Relaxed structures: NaNCO

In NaNCO, every O atom was replaced by S or Se. Each began in the structure of NaNCO, and the atoms and the lattice relaxed within its symmetry.

NaNCO (R3m), relaxed in optB86b-vdW (VASP):
{"group": "R3m", "cell": {"a": 3.561, "c": 15.197}, "sites": [["C", "3a", 0, 0, 0.9989], ["N", "3a", 0, 0, 0.0774], ["Na", "3a", 0, 0, 0.4959], ["O", "3a", 0, 0, 0.9178]]}

NaNCO (R3m), relaxed in r2SCAN+SOC (VASP):
{"group": "R3m", "cell": {"a": 3.566, "c": 15.068}, "sites": [["C", "3a", 0, 0, 0.001], ["N", "3a", 0, 0, 0.9223], ["Na", "3a", 0, 0, 0.5044], ["O", "3a", 0, 0, 0.0823]]}

NaNCO (R3m), relaxed in RPBE (SIESTA):
{"group": "R3m", "cell": {"a": 3.801, "c": 15.349}, "sites": [["C", "3a", 0, 0, 0.0004], ["N", "3a", 0, 0, 0.9212], ["Na", "3a", 0, 0, 0.5073], ["O", "3a", 0, 0, 0.0811]]}

NaNCS (R3m), relaxed in r2SCAN (VASP):
{"group": "R3m", "cell": {"a": 4.022, "c": 16.585}, "sites": [["C", "3a", 0, 0, 0.012], ["N", "3a", 0, 0, 0.0836], ["Na", "3a", 0, 0, 0.4796], ["S", "3a", 0, 0, 0.9149]]}

NaNCS (R3m), relaxed in PBEsol (Quantum ESPRESSO):
{"group": "R3m", "cell": {"a": 4.045, "c": 16.537}, "sites": [["C", "3a", 0, 0, 0.9881], ["N", "3a", 0, 0, 0.9159], ["Na", "3a", 0, 0, 0.52], ["S", "3a", 0, 0, 0.0859]]}

NaNCS (R3m), relaxed in optB86b-vdW (VASP):
{"group": "R3m", "cell": {"a": 3.997, "c": 16.71}, "sites": [["C", "3a", 0, 0, 0.988], ["N", "3a", 0, 0, 0.9165], ["Na", "3a", 0, 0, 0.5207], ["S", "3a", 0, 0, 0.0848]]}

NaNCS (R3m), relaxed in r2SCAN+SOC (VASP):
{"group": "R3m", "cell": {"a": 4.025, "c": 16.567}, "sites": [["C", "3a", 0, 0, 0.988], ["N", "3a", 0, 0, 0.9163], ["Na", "3a", 0, 0, 0.5205], ["S", "3a", 0, 0, 0.0852]]}

NaNCS (R3m), relaxed in RPBE (SIESTA):
{"group": "R3m", "cell": {"a": 4.309, "c": 16.798}, "sites": [["C", "3a", 0, 0, 0.9889], ["N", "3a", 0, 0, 0.9165], ["Na", "3a", 0, 0, 0.5174], ["S", "3a", 0, 0, 0.0872]]}

NaNCSe (R3m), unstable to distortion according to a learned potential, relaxed in r2SCAN (VASP):
{"group": "R3m", "cell": {"a": 4.191, "c": 16.975}, "sites": [["C", "3a", 0, 0, 0.0157], ["N", "3a", 0, 0, 0.0856], ["Na", "3a", 0, 0, 0.4769], ["Se", "3a", 0, 0, 0.9118]]}

NaNCSe (R3m), unstable to distortion according to a learned potential, relaxed in optB86b-vdW (VASP):
{"group": "R3m", "cell": {"a": 4.152, "c": 17.107}, "sites": [["C", "3a", 0, 0, 0.0162], ["N", "3a", 0, 0, 0.086], ["Na", "3a", 0, 0, 0.4754], ["Se", "3a", 0, 0, 0.9124]]}

NaNCSe (R3m), unstable to distortion according to a learned potential, relaxed in r2SCAN+SOC (VASP):
{"group": "R3m", "cell": {"a": 4.19, "c": 16.966}, "sites": [["C", "3a", 0, 0, 0.0158], ["N", "3a", 0, 0, 0.0857], ["Na", "3a", 0, 0, 0.4767], ["Se", "3a", 0, 0, 0.9118]]}

NaNCSe (R3m), unstable to distortion according to a learned potential, relaxed in RPBE (SIESTA):
{"group": "R3m", "cell": {"a": 4.529, "c": 17.24}, "sites": [["C", "3a", 0, 0, 0.9858], ["N", "3a", 0, 0, 0.9155], ["Na", "3a", 0, 0, 0.5175], ["Se", "3a", 0, 0, 0.0912]]}
